Sc4CoP (P4/mcc)

The starting structure is that of Zr4NiP (P4/mcc), with Ni replaced by Co, and Zr replaced by Sc.

Method
VASP relaxed the atoms and the lattice in PBE, with PBE PAW potentials (P, Sc_sv, Co), a 520 eV cutoff, Gaussian smearing of 0.1 eV and 4×4×5 k-points along the computed cell's own vectors. The spins are collinear and spin–orbit coupling is left out, so no moment has an orbital part. An atom's moment is the part within a sphere round it, so the atoms' moments needn't add up to the cell's.

Computing times, on virtual CPUs of a shared server
Method | k-points | Work | Runs | Total CPU time
PBE (VASP) | 4×4×5 | 1 cell of 12 atoms, relaxed | 7 | 6.2 h
A total includes any relaxation, mostly from another method's geometry, and further runs for band edges, spin states, other properties or references, whose cells and meshes can differ.

The PBE formation energy is against the pure elements, each relaxed by the same method, and has no fitted corrections. In a test on known compounds, such values lay typically 0.05 eV per atom from measured enthalpies, and over 0.18 in one case of ten. It doesn't show whether the crystal is stable against other compounds.

Structure
The crystal is tetragonal, P4/mcc (No. 124), with a = 6.371 Å, c = 5.614 Å. These and the sites are of the conventional cell, and the computed one has 12 atoms.

Element | Site | Position | Spin moment in PBE (μB)
P | 2c | 1/2, 1/2, 1/4 | 0.00
Sc | 8m | 0.1678, 0.3186, 0 | 0.00
Co | 2a | 0, 0, 1/4 | 0.00

Results
Net spin moment of the 12-atom cell: PBE gives 0.00 μB
Formation energy: PBE gives −0.591 eV/atom
Volume: PBE gives 18.99 Å³ per atom

In PBE the state given has no atom with a moment of 0.1 μB or more, and no gap or one of under 0.1 eV. Its spins started with sizes of 2.5 μB on Co. The crystal was first relaxed from a start with parallel spins, and two other patterns of signs were then tried at that geometry. Both ended with much the same moments as the first. An order that wasn't tried may lie lower. The relaxation kept the symmetry of the atoms and their starting spins. Any distortions of under 0.02 Å were then averaged out.